Crystal record: NaCo2BiO4 (P4/nmm)

The starting structure is that of LiCu2BiO4 (P4/nmm), with Cu replaced by Co, and Li replaced by Na.

VASP relaxed the atoms and the lattice in PBE+U, with PBE PAW potentials (O, Na_pv, Co, Bi), a 520 eV cutoff, Gaussian smearing of 0.05 eV, U = 3.32 eV on Co d and 3×3×5 k-points along the computed cell's own vectors. r2SCAN was run once at that geometry, with no U, from the same starting spins. The spins are collinear and spin–orbit coupling is left out, so no moment has an orbital part. An atom's moment is the part within a sphere round it, so the atoms' moments needn't add up to the cell's. In a test, such moments on V to Ni lay typically 0.2 to 0.4 μB from measured ordered moments. In a test, a search of spin orders like the one below ended with antiparallel spins for three in four known antiferromagnets, and with parallel ones for seven in eight ferromagnets.

Computing times, on virtual CPUs of a shared server
Method | k-points | Work | Runs | Total CPU time
PBE+U (VASP) | 3×3×5 | 1 cell of 16 atoms, relaxed | 19 | 3.7 h
r2SCAN (VASP) | 3×3×5 | 1 cell of 16 atoms, fixed geometry | 1 | 24 min
A total includes any relaxation, mostly from another method's geometry, and further runs for band edges, spin states, other properties or references, whose cells and meshes can differ.

A machine-learned potential finds that the relaxed structure, once disturbed, distorts and gains about 8 meV per atom or more. The PBE+U formation energy is against the pure elements, each relaxed by the same method but with no U on Co. It includes the fitted corrections of Wang et al. (2021) that the Materials Project uses: −0.687 eV for each O and −1.638 eV for each Co. In a test on known compounds, such values lay typically 0.05 eV per atom from measured enthalpies, and over 0.18 in one case of ten. It doesn't show whether the crystal is stable against other compounds.

The crystal is tetragonal (P4/nmm). Its 16-atom cell in extended XYZ format, in Å:
16
Lattice="7.4879 0 0 0 7.4879 0 0 0 4.2722" pbc="T T T"
O 1.836 0 3.571
O 0 5.652 0.701
O 5.652 0 3.571
O 1.908 3.744 0.701
O 0 1.836 0.701
O 3.744 1.908 3.571
O 5.58 3.744 0.701
O 3.744 5.58 3.571
Na 0 0 2.136
Na 3.744 3.744 2.136
Co 1.872 1.872 0
Co 1.872 5.616 0
Co 5.616 5.616 0
Co 5.616 1.872 0
Bi 0 3.744 1.802
Bi 3.744 0 2.47

Spin moments in μB, in the same order of atoms:
PBE+U: 0.00 0.00 0.00 0.00 0.00 0.00 0.00 0.00 0.00 0.00 2.62 −2.62 2.62 −2.62 0.00 0.00
r2SCAN: 0.00 0.00 0.00 0.00 0.00 0.00 0.00 0.00 0.00 0.00 2.55 −2.56 2.55 −2.56 0.02 0.02

Property | Method and value
Net spin moment of the 16-atom cell | PBE+U gives 0.00 μB, r2SCAN gives 0.02 μB
Formation energy | PBE+U gives −1.419 eV/atom
Volume | PBE+U gives 14.97 Å³ per atom

In PBE+U the state given has antiparallel spins that cancel, and a gap at the computed k-points. Its spins started with sizes of 4 μB on Co. The crystal was first relaxed from a start with parallel spins, and two other patterns of signs were then tried at that geometry. The lower lay 78 meV per atom of Co below the first state, so it was relaxed in its turn and is the one given. The first had parallel spins, with a net moment of 12.00 μB for this cell. An order that wasn't tried may lie lower. The relaxation kept the symmetry of the atoms and their starting spins. Any distortions of under 0.02 Å were then averaged out.